Ta5Nb2Co6 (R-3m)

The starting structure is a calculated one from the Open Quantum Materials Database.

Our DFT code relaxed the cell in r2SCAN, with our DFT code's soft PAW datasets, plane waves to 500 eV, Gaussian smearing of 0.1 eV. That geometry also served for the hybrid HSE06 (our DFT code). A copy was also relaxed with PBEsol (our DFT code).

Computing times, on virtual CPUs of a shared AMD EPYC server
Method | k-points | One run
r2SCAN (our DFT code) | 8×8×8 | 1.7 min on 2 CPUs
r2SCAN (VASP) | 8×8×8 | not given
PBEsol (our DFT code) | 8×8×8 | 1.7 min on 1 CPU
r2SCAN+rVV10 (our DFT code) | 8×8×8 | 85 s on 1 CPU
HSE06 (our DFT code) | 8×8×8 | 68 s on 16 CPUs
HSE03 (our DFT code) | 8×8×8 | 87 s on 16 CPUs
One run is the wall time to compute the 13-atom cell from scratch, at fixed geometry with those k-points, plus any analysis of its bands, orbitals and charges, which differs between methods.

The properties listed below are for a state with no moment on Co. HSE06 tends to make a metal's bands too wide and its moments too large, so a GGA is often nearer to measurement. The density of states is a broadened average over interpolated bands, and can be 20% or more from the value at the Fermi level itself.

The crystal is trigonal (R-3m). Its primitive cell in extended XYZ format, in Å:
13
Lattice="4.9346 0 0 -2.4673 -4.2735 0 0 2.849 -8.6706" pbc="T T T"
Co 1.207 -0.697 -6.612
Co 1.26 -0.728 -2.058
Co 0 1.394 -6.612
Co 2.467 -2.818 -2.058
Co -1.207 -0.697 -6.612
Co 3.674 -0.728 -2.058
Nb 2.467 1.425 -8.35
Nb 0 -2.849 -0.32
Ta 0 0 0
Ta 2.467 -1.425 -4.343
Ta 0 0 -4.328
Ta 2.467 1.425 -5.655
Ta 0 -2.849 -3.016

Property | Method and value
Formation energy (eV/atom) | r2SCAN gives −0.151, PBEsol gives −0.279
Volume per atom (Å³) | r2SCAN gives 14.07, PBEsol gives 13.85
Bulk modulus (GPa) | PBEsol gives 245
Density of states within 0.4 eV of E_F (states/eV per atom) | r2SCAN gives 0.97, HSE06 gives 0.69, PBEsol gives 1.04
Shear modulus (GPa) | PBEsol gives 116
Debye temperature from elasticity (K) | PBEsol gives 409

It has no band gap in r2SCAN, and the states at the Fermi level are mainly Co d and Ta d. It has none in HSE06 or HSE03 either. The machine-learned potential MACE-MPA-0 disagrees on the shear modulus, giving 84 GPa.

At 0 K, PBEsol finds no imaginary vibration at the zone centre.